Relaxed structures: MoO3

Superlattices of MoO3 and WO3 were built with (0001) interfaces. Each has n planes of Mo and then n of W, and n was varied. Each stands free: its atoms and lattice relaxed, so the two kinds of layer share one in-plane lattice. The two pure crystals are given unstrained, in the same structure.

MoO3 (P63), relaxed in HSE06 (VASP):
{"group": "P6_3", "cell": {"a": 4.947, "c": 4.637}, "sites": [["Mo", "2b", "1/3", "2/3", 0.9938], ["O", "6c", 0.0021, 0.3795, 0.818]]}

MoO3 (P63), relaxed in r2SCAN-L (VASP):
{"group": "P6_3", "cell": {"a": 4.944, "c": 4.629}, "sites": [["Mo", "2b", "1/3", "2/3", 0.9978], ["O", "6c", 0, 0.3718, 0.8166]]}

MoO3 (P63), relaxed in LDA (SIESTA):
{"group": "P6_3", "cell": {"a": 4.854, "c": 4.517}, "sites": [["Mo", "2b", "1/3", "2/3", 0.0088], ["O", "6c", 0.0029, 0.634, 0.313]]}

MoWO6 (P3), 1 + 1 superlattice, relaxed in PBEsol (Quantum ESPRESSO) (doubtful: two programs disagree under PBEsol):
{"group": "P3", "cell": {"a": 4.926, "c": 4.57}, "sites": [["Mo", "1b", "1/3", "2/3", 0.4915], ["O", "3d", 0.0424, 0.7075, 0.187], ["O", "3d", 0.0449, 0.3328, 0.6868], ["W", "1a", 0, 0, 0.9917]]}

MoWO6 (P3), 1 + 1 superlattice, relaxed in r2SCAN (VASP) (doubtful: two programs disagree under PBEsol):
{"group": "P3", "cell": {"a": 4.934, "c": 4.604}, "sites": [["Mo", "1b", "1/3", "2/3", 0.4953], ["O", "3d", 0.0392, 0.7044, 0.1862], ["O", "3d", 0.0429, 0.3333, 0.6854], ["W", "1a", 0, 0, 0.9946]]}

MoWO6 (P3), 1 + 1 superlattice, relaxed in r2SCAN-L (VASP):
{"group": "P3", "cell": {"a": 4.941, "c": 4.603}, "sites": [["Mo", "1c", "2/3", "1/3", 0.4934], ["O", "3d", 0.3331, 0.2913, 0.686], ["O", "3d", 0.3352, 0.0385, 0.1868], ["W", "1a", 0, 0, 0.993]]}

MoWO6 (P3), 1 + 1 superlattice, relaxed in LDA (SIESTA):
{"group": "P3", "cell": {"a": 4.853, "c": 4.501}, "sites": [["Mo", "1b", "1/3", "2/3", 0.5172], ["O", "3d", 0.0352, 0.7042, 0.3102], ["O", "3d", 0.0352, 0.3366, 0.8103], ["W", "1a", 0, 0, 0.0165]]}

MoWO6 (P3), 2 + 2 superlattice, relaxed in HSE06 (VASP) (doubtful: two programs disagree under PBEsol):
{"group": "P3", "cell": {"a": 4.94, "c": 9.219}, "sites": [["Mo", "1b", "1/3", "2/3", 0.5015], ["Mo", "1c", "2/3", "1/3", 0.7502], ["O", "3d", 0.0013, 0.623, 0.1579], ["O", "3d", 0.0015, 0.3818, 0.4085], ["O", "3d", 0.378, 0.0009, 0.9067], ["O", "3d", 0.382, 0.3802, 0.6573], ["W", "1b", "1/3", "2/3", 0.0007], ["W", "1c", "2/3", "1/3", 0.2519]]}

MoWO6 (P3), 2 + 2 superlattice, relaxed in PBEsol (Quantum ESPRESSO) (doubtful: two programs disagree under PBEsol):
{"group": "P3", "cell": {"a": 4.926, "c": 9.139}, "sites": [["Mo", "1b", "1/3", "2/3", 0.5047], ["Mo", "1c", "2/3", "1/3", 0.7539], ["O", "3d", 0.0001, 0.6223, 0.6562], ["O", "3d", 0.002, 0.6251, 0.1569], ["O", "3d", 0.3761, 0.0014, 0.9061], ["O", "3d", 0.3783, 0.0007, 0.4069], ["W", "1b", "1/3", "2/3", 0.0039], ["W", "1c", "2/3", "1/3", 0.2547]]}

MoWO6 (P3), 2 + 2 superlattice, relaxed in r2SCAN (VASP) (doubtful: two programs disagree under PBEsol):
{"group": "P3", "cell": {"a": 4.933, "c": 9.206}, "sites": [["Mo", "1b", "1/3", "2/3", 0.5029], ["Mo", "1c", "2/3", "1/3", 0.7519], ["O", "3d", 0.0022, 0.6284, 0.1575], ["O", "3d", 0.3732, 0.0016, 0.9065], ["O", "3d", 0.3757, 0.0001, 0.4077], ["O", "3d", 0.3757, 0.3752, 0.6568], ["W", "1b", "1/3", "2/3", 0.0023], ["W", "1c", "2/3", "1/3", 0.2533]]}

MoWO6 (P3), 2 + 2 superlattice, relaxed in r2SCAN-L (VASP):
{"group": "P3", "cell": {"a": 4.941, "c": 9.206}, "sites": [["Mo", "1b", "1/3", "2/3", 0.5039], ["Mo", "1c", "2/3", "1/3", 0.7528], ["O", "3d", 0.0024, 0.6294, 0.1572], ["O", "3d", 0.3725, 0.0018, 0.9061], ["O", "3d", 0.3746, 0.3745, 0.6564], ["O", "3d", 0.3748, 0.0003, 0.4074], ["W", "1b", "1/3", "2/3", 0.0031], ["W", "1c", "2/3", "1/3", 0.2542]]}

MoWO6 (P3), 2 + 2 superlattice, relaxed in LDA (SIESTA):
{"group": "P3", "cell": {"a": 4.853, "c": 9.002}, "sites": [["Mo", "1b", "1/3", "2/3", 0.5089], ["Mo", "1c", "2/3", "1/3", 0.7585], ["O", "3d", 0.0021, 0.6309, 0.6548], ["O", "3d", 0.0035, 0.635, 0.1554], ["O", "3d", 0.3689, 0.003, 0.905], ["O", "3d", 0.3706, 0.0025, 0.4052], ["W", "1b", "1/3", "2/3", 0.0082], ["W", "1c", "2/3", "1/3", 0.2586]]}

WO3 (P63), relaxed in HSE06 (VASP) (doubtful: two programs disagree under PBEsol):
{"group": "P6_3", "cell": {"a": 4.937, "c": 4.585}, "sites": [["O", "6c", 0.0011, 0.3808, 0.7869], ["W", "2b", "1/3", "2/3", 0.087]]}

WO3 (P63), relaxed in PBEsol (Quantum ESPRESSO) (doubtful: two programs disagree under PBEsol):
{"group": "P6_3", "cell": {"a": 4.92, "c": 4.552}, "sites": [["O", "6c", 0.0015, 0.3785, 0.7888], ["W", "2b", "1/3", "2/3", 0.0813]]}

WO3 (P63), relaxed in r2SCAN (VASP) (doubtful: two programs disagree under PBEsol):
{"group": "P6_3", "cell": {"a": 4.931, "c": 4.577}, "sites": [["O", "6c", 0.0016, 0.376, 0.7882], ["W", "2b", "1/3", "2/3", 0.0832]]}

WO3 (P63), relaxed in r2SCAN-L (VASP):
{"group": "P6_3", "cell": {"a": 4.941, "c": 4.579}, "sites": [["O", "6c", 0.0016, 0.3753, 0.7888], ["W", "2b", "1/3", "2/3", 0.0813]]}

WO3 (P63), relaxed in LDA (SIESTA):
{"group": "P6_3", "cell": {"a": 4.852, "c": 4.49}, "sites": [["O", "6c", 0.0024, 0.3703, 0.7917], ["W", "2b", "1/3", "2/3", 0.0727]]}
